Orthorhombic BaNi2AsP from first principles

This crystal was built from BaNi2P2 (I4/mmm) by making a 2 + 2 superlattice of P and As (110) planes (on the ordered crystal's own axes).

Method
The geometry is from PBE (VASP, 450 eV cutoff) under symmetry constraints. Values from the machine-learned potential MACE-MPA-0 follow a separate relaxation.

Computing times, on virtual CPUs of a shared server
Method | k-points | One run
PBE (VASP) | 6×6×3 | 2.8 min on 8 CPUs
MACE-MPA-0 | n/a | under 1 s on 1 CPU
One run is the wall time to compute the 20-atom cell from scratch, at fixed geometry with those k-points, plus any analysis of its bands, orbitals and charges, which differs between methods.

The density of states is a broadened average over interpolated bands, and can be 20% or more from the value at the Fermi level itself. The properties listed below are for a state with no moment on Ni. The formation energy's elemental references include orthorhombic P.

Structure
{"space_group": "Cmme (No. 67)", "abc_angstrom": [5.734, 11.914, 11.481], "angles": [90, 90, 90], "sites": [["As", "8m", 0, 0.0964, 0.3712], ["P", "8m", 0, 0.5894, 0.1212], ["Ni", "4b", 0.25, 0, 0.5], ["Ni", "4a", 0.25, 0, 0], ["Ni", "8l", 0.25, 0, 0.2372], ["Ba", "4g", 0, 0.25, 0.6325], ["Ba", "4g", 0, 0.25, 0.1178]]}

Properties
Property | Method and value
Formation energy (eV/atom) | PBE gives −0.725, MACE-MPA-0 gives −0.724
Volume per atom (Å³) | PBE gives 19.61, MACE-MPA-0 gives 19.45
Bulk modulus (GPa) | MACE-MPA-0 gives 65
Density of states within 0.4 eV of E_F (states/eV per atom) | PBE gives 0.73

It has no band gap in PBE.

Stability
At 0 K, MACE-MPA-0 finds no imaginary vibration in a supercell of 80 atoms.